Relaxed structures: Ta4InC2As

One point defect at a time was put into Ta4InC2As: As vacancy; In-on-As antisite; In vacancy. The perfect cell has 32 atoms. Its lattice was held, and the atoms relaxed.

A neutral As vacancy in Ta4InC2As (P-6m2), 32-atom cell, relaxed in r2SCAN:
{"group": "P-6m2", "cell": {"a": 6.5, "c": 13.038}, "sites": [["As", "3k", 0.0002, 0.5001, 0.5], ["C", "2i", "2/3", "1/3", 0.2722], ["C", "6n", 0.1656, 0.3311, 0.2678], ["In", "1c", "1/3", "2/3", 0], ["In", "3j", 0.3362, 0.1681, 0], ["Ta", "2g", 0, 0, 0.1813], ["Ta", "2h", "1/3", "2/3", 0.3585], ["Ta", "6n", 0.3318, 0.1659, 0.359], ["Ta", "6n", 0.5007, 0.0014, 0.1825]]}

A neutral As vacancy in Ta4InC2As (P-6m2), 32-atom cell, relaxed in PBEsol:
{"group": "P-6m2", "cell": {"a": 6.437, "c": 13.055}, "sites": [["As", "3k", 0.5, 0, 0.5], ["C", "2i", "2/3", "1/3", 0.2716], ["C", "6n", 0.1657, 0.3314, 0.2676], ["In", "1c", "1/3", "2/3", 0], ["In", "3j", 0.3355, 0.1677, 0], ["Ta", "2g", 0, 0, 0.181], ["Ta", "2h", "1/3", "2/3", 0.358], ["Ta", "6n", 0.3323, 0.1661, 0.359], ["Ta", "6n", 0.5007, 0.0015, 0.1816]]}

A neutral As vacancy in Ta4InC2As (P-6m2), 32-atom cell, relaxed in r2SCAN+SOC:
{"group": "P-6m2", "cell": {"a": 6.511, "c": 13.003}, "sites": [["As", "3k", 0.0003, 0.5002, 0.5], ["C", "2i", "2/3", "1/3", 0.272], ["C", "6n", 0.1655, 0.3309, 0.2678], ["In", "1c", "1/3", "2/3", 0], ["In", "3j", 0.336, 0.168, 0], ["Ta", "2g", 0, 0, 0.1813], ["Ta", "2h", "1/3", "2/3", 0.3582], ["Ta", "6n", 0.3319, 0.166, 0.3587], ["Ta", "6n", 0.5006, 0.0012, 0.1825]]}

A neutral In-on-As antisite in Ta4InC2As (P-6m2), 32-atom cell, relaxed in r2SCAN:
{"group": "P-6m2", "cell": {"a": 6.5, "c": 13.038}, "sites": [["As", "3k", 0.5008, 0.0015, 0.5], ["C", "2i", "2/3", "1/3", 0.2591], ["C", "6n", 0.1658, 0.3316, 0.2642], ["In", "1b", 0, 0, 0.5], ["In", "1c", "1/3", "2/3", 0], ["In", "3j", 0.3344, 0.1672, 0], ["Ta", "2g", 0, 0, 0.1777], ["Ta", "2h", "1/3", "2/3", 0.355], ["Ta", "6n", 0.0032, 0.5016, 0.1768], ["Ta", "6n", 0.3441, 0.172, 0.3496]]}

A neutral In-on-As antisite in Ta4InC2As (P-6m2), 32-atom cell, relaxed in PBEsol:
{"group": "P-6m2", "cell": {"a": 6.437, "c": 13.055}, "sites": [["As", "3k", 0.501, 0.0019, 0.5], ["C", "2i", "2/3", "1/3", 0.2586], ["C", "6n", 0.1662, 0.3324, 0.2635], ["In", "1b", 0, 0, 0.5], ["In", "1c", "1/3", "2/3", 0], ["In", "3j", 0.3337, 0.1669, 0], ["Ta", "2g", 0, 0, 0.177], ["Ta", "2h", "1/3", "2/3", 0.3549], ["Ta", "6n", 0.003, 0.5015, 0.1758], ["Ta", "6n", 0.3439, 0.172, 0.3493]]}

A neutral In-on-As antisite in Ta4InC2As (P-6m2), 32-atom cell, relaxed in r2SCAN+SOC:
{"group": "P-6m2", "cell": {"a": 6.511, "c": 13.003}, "sites": [["As", "3k", 0.5008, 0.0016, 0.5], ["C", "2i", "2/3", "1/3", 0.2591], ["C", "6n", 0.1658, 0.3317, 0.2642], ["In", "1b", 0, 0, 0.5], ["In", "1c", "1/3", "2/3", 0], ["In", "3j", 0.3342, 0.1671, 0], ["Ta", "2g", 0, 0, 0.1779], ["Ta", "2h", "1/3", "2/3", 0.355], ["Ta", "6n", 0.0033, 0.5017, 0.177], ["Ta", "6n", 0.344, 0.172, 0.3497]]}

A neutral In vacancy in Ta4InC2As (P-6m2), 32-atom cell, relaxed in r2SCAN:
{"group": "P-6m2", "cell": {"a": 6.5, "c": 13.038}, "sites": [["As", "1b", 0, 0, 0.5], ["As", "3k", 0.0002, 0.5001, 0.5], ["C", "2i", "2/3", "1/3", 0.2624], ["C", "6n", 0.1657, 0.3313, 0.2676], ["In", "3j", 0.3342, 0.1671, 0], ["Ta", "2g", 0, 0, 0.1808], ["Ta", "2h", "1/3", "2/3", 0.3582], ["Ta", "6n", 0.0049, 0.5024, 0.1818], ["Ta", "6n", 0.3346, 0.1673, 0.3581]]}

A neutral In vacancy in Ta4InC2As (P-6m2), 32-atom cell, relaxed in PBEsol:
{"group": "P-6m2", "cell": {"a": 6.437, "c": 13.055}, "sites": [["As", "1b", 0, 0, 0.5], ["As", "3k", 0.0004, 0.5002, 0.5], ["C", "2i", "2/3", "1/3", 0.2622], ["C", "6n", 0.1659, 0.3318, 0.2667], ["In", "3j", 0.3333, 0.1667, 0], ["Ta", "2g", 0, 0, 0.1801], ["Ta", "2h", "1/3", "2/3", 0.3574], ["Ta", "6n", 0.0038, 0.5019, 0.1806], ["Ta", "6n", 0.3343, 0.1671, 0.3576]]}

A neutral In vacancy in Ta4InC2As (P-6m2), 32-atom cell, relaxed in r2SCAN+SOC:
{"group": "P-6m2", "cell": {"a": 6.511, "c": 13.003}, "sites": [["As", "1b", 0, 0, 0.5], ["As", "3k", 0.0001, 0.5001, 0.5], ["C", "2i", "2/3", "1/3", 0.2625], ["C", "6n", 0.1658, 0.3315, 0.2675], ["In", "3j", 0.3341, 0.167, 0], ["Ta", "2g", 0, 0, 0.181], ["Ta", "2h", "1/3", "2/3", 0.3581], ["Ta", "6n", 0.0046, 0.5023, 0.1819], ["Ta", "6n", 0.3346, 0.1673, 0.358]]}
